Lu4Sc2CoO12 (P1)

This crystal was derived from Sc6IrO12 (R-3) by replacing 66.7% of the Sc by Lu in an ordered pattern, then replacing Ir by Co.

Method
The geometry is from r2SCAN (500 eV cutoff). Values from PBEsol follow a separate relaxation.

Computing times, on virtual CPUs of a shared AMD EPYC server
Method | k-points | One run
r2SCAN | 6×6×6 | 4.3 min on 8 CPUs
PBEsol | 6×6×6 | 3.7 min on 8 CPUs
r2SCAN+rVV10 | 6×6×6 | 5.7 min on 6 CPUs
HSE12s | 3×3×3 | 3.9 min on 4 CPUs
HSE06 | 6×6×6 | 13 min on 16 CPUs
One run is the wall time to compute the 19-atom cell from scratch, at fixed geometry with those k-points, plus any analysis of its bands, orbitals and charges, which differs between methods.

r2SCAN tends to overstate a metal's moments. r2SCAN often misses the gap of magnetic compounds like this one. The spins were started parallel, and another order may lie lower.

Structure
The crystal is triclinic (P1). Its primitive cell in fractional coordinates:
a, b, c = 6.172, 6.151, 6.111 Å; α, β, γ = 98.75°, 98.14°, 98.76°
O 0.06 0.3014 0.9668
O 0.9329 0.6987 0.03
O 0.3006 0.9628 0.0605
O 0.6982 0.0358 0.9287
O 0.9623 0.064 0.2983
O 0.0401 0.9349 0.7031
O 0.5616 0.8218 0.418
O 0.4383 0.1722 0.602
O 0.8176 0.4109 0.5702
O 0.1816 0.596 0.4445
O 0.4224 0.5706 0.8161
O 0.5919 0.4365 0.1683
Lu 0.3011 0.6136 0.1361
Lu 0.611 0.1389 0.2996
Lu 0.1387 0.3006 0.6157
Lu 0.8604 0.6979 0.3886
Sc 0.6921 0.3844 0.8561
Sc 0.3925 0.8624 0.7021
Co 0.9965 0.9966 0.9954

Properties
Formation energy (eV/atom): r2SCAN gives −3.137, PBEsol gives −2.938
Spin moment per atom (μB): r2SCAN gives 0.16, PBEsol gives 0.16
Volume per atom (Å³): r2SCAN gives 11.76, PBEsol gives 11.62

It has no band gap in r2SCAN, and the states at the Fermi level are mainly O p. PBEsol+DMFT in the program w2dynamics has no result, as its self-consistent loop didn't settle.

Stability
At 0 K, the machine-learned potential MACE-MPA-0 finds no imaginary vibration at the zone centre.